Relaxed structures: Sc4InN5

One point defect at a time was put into Sc4InN5: N vacancy (site 2 of 3); N interstitial. The perfect cell has 30 atoms. Its lattice was held, and the atoms relaxed.

A neutral N vacancy (site 2 of 3) in Sc4InN5 (Immm), 30-atom cell, relaxed in PBE (VASP):
29
Lattice="3.2304 4.5586 0 -6.4608 4.5586 0 -1.6152 -2.2793 8.0425" pbc="T T T"
N -4.861 4.549 0.003
N -1.6 4.569 0.003
N 1.615 4.559 0.005
In -1.615 6.838 0.033
Sc -0.005 -0.002 1.624
Sc -3.23 4.559 1.613
Sc 0.005 4.561 1.624
N -3.21 2.284 1.679
N 0 2.279 1.749
N -3.251 6.833 1.679
Sc -4.846 2.279 3.207
Sc -1.618 2.253 3.245
Sc 1.618 2.306 3.245
N -4.851 4.545 3.217
N -1.61 4.572 3.217
N -1.615 0 3.253
Sc -6.378 4.542 4.741
Sc -0.083 4.575 4.741
Sc -3.23 4.559 4.784
N -3.218 2.256 4.861
N 0 2.279 4.893
N -3.243 6.862 4.861
N -4.847 4.551 6.334
N -1.614 4.566 6.334
Sc -4.846 2.279 6.408
Sc -1.609 2.419 6.446
Sc -4.852 6.698 6.446
In -3.148 0.018 8.006
In -0.083 -0.018 8.006

A neutral N interstitial in Sc4InN5 (Immm), 30-atom cell, spin-polarized, relaxed in PBE (VASP):
{"group": "P-1", "cell": {"a": 5.587, "b": 7.907, "c": 8.514, "alpha": 89.96, "beta": 70.85, "gamma": 89.88}, "sites": [["In", "1f", 0.5, 0, 0.5], ["In", "2i", 0.1306, 0.6807, 0.5056], ["N", "2i", 0.0279, 0.8325, 0.1053], ["N", "2i", 0.0935, 0.4971, 0.2819], ["N", "2i", 0.1734, 0.1562, 0.4969], ["N", "2i", 0.232, 0.8331, 0.7122], ["N", "2i", 0.2995, 0.5043, 0.9049], ["N", "2i", 0.3623, 0.1616, 0.0955], ["N", "2i", 0.4241, 0.4938, 0.4556], ["N", "2i", 0.4343, 0.8318, 0.2906], ["Sc", "2i", 0.0309, 0.3338, 0.0942], ["Sc", "2i", 0.0968, 0.994, 0.2958], ["Sc", "2i", 0.2419, 0.3421, 0.6999], ["Sc", "2i", 0.2983, 0.0063, 0.9013], ["Sc", "2i", 0.3597, 0.6621, 0.1055], ["Sc", "2i", 0.4358, 0.3164, 0.2764]]}
